Sr8TeSe3H8 (C2/m)

This crystal was derived from Sr2TeH2 (I4/mmm) by replacing 75% of the Te by Se in an ordered pattern.

How was it computed?
VASP relaxed the cell in HSE06, with PBE PAW potentials (H, Se, Sr_sv, Te_GW), a 520 eV cutoff, Gaussian smearing of 0.02 eV, 25% exact exchange screened at 0.2 1/Å, and energies, forces and stresses corrected to twice the k-points along each axis by r2SCAN's change. A copy was also relaxed with r2SCAN (VASP) and the machine-learned potential PET-OMat-S.

Computing times, on virtual CPUs of a shared Intel Xeon server
Method | k-points | One run
HSE06 (VASP) | 2×2×2 | not given
r2SCAN (VASP) | 3×3×3 | not given
SCAN (GPAW) | 3×3×3 | 4.8 min on 6 CPUs
DD-RSH-CAM (VASP) | 2×2×2 | not given
PET-OMat-S | n/a | under 1 s on 1 CPU
One run is the wall time to compute the 20-atom cell from scratch, at fixed geometry with those k-points, plus any analysis of its bands, orbitals and charges, which differs between methods. One run of DD-RSH-CAM (VASP) leaves out the run for its permittivity. Semilocal runs correct the energies, forces and stresses of HSE06 (VASP) for a coarse k-mesh, and a single run's time leaves them out.

Spin-orbit coupling is left out of the properties listed below, though the crystal holds Te. The HSE06 k-mesh is coarse, which can put its gap about 0.05 eV off.

Where are the atoms?
The crystal is monoclinic, C2/m (No. 12), with a = 11.358 Å, b = 11.358 Å, c = 7.066 Å, β = 113.6°. Its sites are H 4h (0, 0.1235, 1/2), 8j (0.2495, 0.1251, 0.505), 4h (0, 0.3732, 1/2); Sr 8j (0.0705, 0.2464, 0.280), 4i (0.3187, 0, 0.287), 4i (0.1773, 0, 0.725); Se 2a (0, 0, 0), 4e (1/4, 1/4, 0); Te 2b (0, 1/2, 0).

What is known of its stability?
At 0 K, PET-OMat-S finds no imaginary vibration at the zone centre. Its HSE06 energy of mixing from Sr2TeH2 and Sr2SeH2 in the I4/mmm structure is +6 meV/atom.

What does the calculation predict?
Property | HSE06 | r2SCAN | PET-OMat-S
Band gap (eV) | 2.80 | 2.38 | n/a
Formation energy (eV/atom) | −1.188 | −1.271 | −1.090
Volume per atom (Å³) | 20.89 | 20.94 | 21.14
Bulk modulus (GPa) | n/a | n/a | 39
Harmonic-mean electron mass (m_e) | 0.410 | 0.445 | n/a

In HSE06 the valence edge is mainly Te p and Se p; the conduction edge is mainly Sr d.